Relaxed structures: InAlO3

Biaxial strain was applied to InAlO3 in the (0001) plane. Positive strain is tensile. Indices refer to the conventional cell of the ordered crystal (R3). The atoms and the rest of the lattice relaxed, so that the only stress is the imposed one.

InAlO3 (R3), -0.5% biaxial strain in the (0001) plane, relaxed in PBEsol (Quantum ESPRESSO):
{"group": "R3", "cell": {"a": 5.067, "c": 15.032}, "sites": [["Al", "3a", 0, 0, 0.0071], ["Al", "3a", 0, 0, 0.6877], ["In", "3a", 0, 0, 0.2943], ["In", "3a", 0, 0, 0.4945], ["O", "9b", 0.0037, 0.3411, 0.7379], ["O", "9b", 0.0105, 0.6093, 0.2675]]}

InAlO3 (R3), -1% biaxial strain in the (0001) plane, relaxed in PBEsol (Quantum ESPRESSO):
{"group": "R3", "cell": {"a": 5.041, "c": 15.082}, "sites": [["Al", "3a", 0, 0, 0.0072], ["Al", "3a", 0, 0, 0.6875], ["In", "3a", 0, 0, 0.2946], ["In", "3a", 0, 0, 0.4945], ["O", "9b", 0.0037, 0.341, 0.7379], ["O", "9b", 0.0101, 0.6082, 0.2675]]}

InAlO3 (R3), -1.5% biaxial strain in the (0001) plane, relaxed in PBEsol (Quantum ESPRESSO):
{"group": "R3", "cell": {"a": 5.016, "c": 15.131}, "sites": [["Al", "3a", 0, 0, 0.0074], ["Al", "3a", 0, 0, 0.6872], ["In", "3a", 0, 0, 0.2948], ["In", "3a", 0, 0, 0.4946], ["O", "9b", 0.0036, 0.3409, 0.7379], ["O", "9b", 0.0097, 0.6071, 0.2674]]}

InAlO3 (R3), -1.5% biaxial strain in the (0001) plane, other dimensions held, relaxed in PBEsol (Quantum ESPRESSO):
{"group": "R3", "cell": {"a": 5.016, "c": 14.982}, "sites": [["Al", "3a", 0, 0, 0.0075], ["Al", "3a", 0, 0, 0.6878], ["In", "3a", 0, 0, 0.2933], ["In", "3a", 0, 0, 0.4943], ["O", "9b", 0.0033, 0.3287, 0.0718], ["O", "9b", 0.0093, 0.607, 0.2672]]}
